Relaxed structures: TiAlO3

In TiAlO3, every Al atom was replaced by V, Ga, Y or In. Each began in the structure of TiAlO3, and the atoms and the lattice relaxed within its symmetry.

TiVO3 (R3c), spin-polarized, not the ground state, relaxed in LDA:
{"group": "R3c", "cell": {"a": 4.876, "c": 13.885}, "sites": [["O", "18b", 0.0176, 0.3446, 0.4175], ["Ti", "6a", 0, 0, 0.1557], ["V", "6a", 0, 0, 0.3418]]}

TiGaO3 (R3c), spin-polarized, relaxed in LDA:
{"group": "R3c", "cell": {"a": 5.038, "c": 13.477}, "sites": [["Ga", "6a", 0, 0, 0.3566], ["O", "18b", 0.0299, 0.3588, 0.415], ["Ti", "6a", 0, 0, 0.1484]]}

TiInO3 (R3c), unstable to distortion according to a learned potential, relaxed in LDA:
{"group": "R3c", "cell": {"a": 5.406, "c": 13.008}, "sites": [["In", "6a", 0, 0, 0.1186], ["O", "18b", 0.0737, 0.3431, 0.9259], ["Ti", "6a", 0, 0, 0.3535]]}

TiVO3 (R3c), held on the lattice of TiAlO3, spin-polarized, relaxed in LDA:
{"group": "R3c", "cell": {"a": 4.913, "c": 13.201}, "sites": [["O", "18b", 0.0169, 0.3426, 0.4177], ["Ti", "6a", 0, 0, 0.1541], ["V", "6a", 0, 0, 0.3428]]}
